Nb3RuCN3 (Pm)

Nb3RuCN3 was built from Mo3RuCN3 (Pm; itself made from MoN by substitution) by replacing Mo by Nb.

Our DFT code relaxed the cell in r2SCAN, with our DFT code's soft PAW datasets, plane waves to 500 eV, Gaussian smearing of 0.1 eV. A copy was also relaxed with the hybrid HSE06 (our DFT code) and PBEsol (our DFT code).

Computing times, on virtual CPUs of a shared AMD EPYC server
Method | k-points | One run
r2SCAN (our DFT code) | 8×13×7 | 1.9 min on 1 CPU
r2SCAN (VASP) | 8×13×7 | not given
PBEsol (our DFT code) | 8×13×7 | 66 s on 1 CPU
r2SCAN+SOC (our DFT code) | 8×13×7 | 2.4 min on 2 CPUs
HSE06 (our DFT code) | 7×11×6 | 1.7 min on 4 CPUs
One run is the wall time to compute the 8-atom cell from scratch, at fixed geometry with those k-points, plus any analysis of its bands, orbitals and charges, which differs between methods.

A machine-learned potential finds that this structure, once disturbed, distorts and gains at least 7 meV per atom. The formation energy's elemental references include diamond-cubic C. HSE06 tends to make a metal's bands too wide and its moments too large, so a GGA is often nearer to measurement. The density of states is a broadened average over interpolated bands, and can be 20% or more from the value at the Fermi level itself.

The crystal is monoclinic, Pm (No. 6), with a = 5.090 Å, b = 2.956 Å, c = 5.728 Å, β = 92.3°. Its sites are C 1b (0.655, 1/2, 0.736); N 1b (0.692, 1/2, 0.231), 1a (0.156, 0, 0.747), 1a (0.170, 0, 0.258); Nb 1b (0.006, 1/2, 0.999), 1b (0.994, 1/2, 0.499), 1a (0.505, 0, 0.009); Ru 1a (0.490, 0, 0.520).

Method | Formation energy (eV/atom) | Volume per atom (Å³) | Density of states at E_F (states/eV per atom) | Highest phonon at Γ (cm⁻¹)
r2SCAN | −0.720 | 10.77 | 0.36 | n/a
HSE06 | −0.665 | 10.56 | 0.18 | n/a
PBEsol | −0.723 | 10.54 | 0.42 | 649

It has no band gap in r2SCAN, and the states at the Fermi level are mainly Ru d and Nb d. It has none in HSE06 either. The machine-learned potential SevenNet-0 has no result, as it relaxes the crystal to another structure.

At 0 K, PBEsol finds it unstable against strain.